Relaxed structures: AuAgTe4

Biaxial strain was applied to AuAgTe4 in the (100) plane. Positive strain is tensile. The atoms and the rest of the lattice relaxed, so that the only stress is the imposed one.

AuAgTe4 (P2/c), relaxed in PBE+D3(BJ) (CP2K):
{"group": "P2/c", "cell": {"a": 8.905, "b": 4.391, "c": 10.23, "beta": 124.19}, "sites": [["Ag", "2f", 0.5, 0.4899, 0.75], ["Au", "2a", 0, 0, 0], ["Te", "4g", 0.1883, 0.4287, 0.9497], ["Te", "4g", 0.3024, 0.021, 0.798]]}

AuAgTe4 (P2/c), -1.5% biaxial strain in the (100) plane, relaxed in PBEsol (VASP):
{"group": "P2/c", "cell": {"a": 8.918, "b": 4.301, "c": 9.953, "beta": 123.87}, "sites": [["Ag", "2f", 0.5, 0.4903, 0.75], ["Au", "2a", 0, 0, 0], ["Te", "4g", 0.1885, 0.4317, 0.9509], ["Te", "4g", 0.3031, 0.0196, 0.7974]]}

AuAgTe4 (P2/c), -1.5% biaxial strain in the (100) plane, relaxed in PBE+D3(BJ) (CP2K):
{"group": "P2/c", "cell": {"a": 8.966, "b": 4.325, "c": 10.072, "beta": 123.85}, "sites": [["Ag", "2f", 0.5, 0.4919, 0.75], ["Au", "2a", 0, 0, 0], ["Te", "4g", 0.1873, 0.4376, 0.949], ["Te", "4g", 0.303, 0.0187, 0.7984]]}

AuAgTe4 (P2/c), -3% biaxial strain in the (100) plane, relaxed in PBEsol (VASP):
{"group": "P2/c", "cell": {"a": 8.894, "b": 4.235, "c": 9.802, "beta": 122.83}, "sites": [["Ag", "2f", 0.5, 0.4949, 0.75], ["Au", "2a", 0, 0, 0], ["Te", "4g", 0.1858, 0.4462, 0.2364], ["Te", "4g", 0.3051, 0.0161, 0.5068]]}

AuAgTe4 (P2/c), -3% biaxial strain in the (100) plane, relaxed in PBE+D3(BJ) (CP2K):
{"group": "P2/c", "cell": {"a": 8.976, "b": 4.26, "c": 9.918, "beta": 123.19}, "sites": [["Ag", "2f", 0.5, 0.4963, 0.75], ["Au", "2a", 0, 0, 0], ["Te", "4g", 0.1845, 0.4507, 0.2369], ["Te", "4g", 0.3055, 0.0154, 0.5061]]}

AuAgTe4 (P2/c), -4.5% biaxial strain in the (100) plane, relaxed in PBEsol (VASP):
{"group": "P2/c", "cell": {"a": 8.838, "b": 4.17, "c": 9.648, "beta": 122.64}, "sites": [["Ag", "2f", 0.5, 0.4994, 0.25], ["Au", "2a", 0, 0, 0], ["Te", "4g", 0.1685, 0.4982, 0.2264], ["Te", "4g", 0.3245, 0.0011, 0.5161]]}

AuAgTe4 (P2/c), -4.5% biaxial strain in the (100) plane, relaxed in PBE+D3(BJ) (CP2K):
{"group": "P2/c", "cell": {"a": 8.898, "b": 4.194, "c": 9.763, "beta": 122.75}, "sites": [["Ag", "2f", 0.5, 0.4995, 0.25], ["Au", "2a", 0, 0, 0], ["Te", "4g", 0.1638, 0.4996, 0.7255], ["Te", "4g", 0.3299, 0.0003, 0.5171]]}

AuAgTe4 (P2/c), -4.5% biaxial strain in the (100) plane, other dimensions held, relaxed in PBEsol (VASP):
{"group": "P2/m", "cell": {"a": 4.825, "b": 4.17, "c": 7.314, "beta": 90.55}, "sites": [["Ag", "1f", 0, 0.5, 0.5], ["Au", "1a", 0, 0, 0], ["Te", "2m", 0.2941, 0, 0.6688], ["Te", "2n", 0.285, 0.5, 0.165]]}

AuAgTe4 (P2/c), -4.5% biaxial strain in the (100) plane, other dimensions held, relaxed in PBE+D3(BJ) (CP2K):
{"group": "P2/m", "cell": {"a": 4.883, "b": 4.194, "c": 7.368, "beta": 90.82}, "sites": [["Ag", "1f", 0, 0.5, 0.5], ["Au", "1a", 0, 0, 0], ["Te", "2m", 0.2961, 0, 0.6682], ["Te", "2n", 0.2884, 0.5, 0.1641]]}
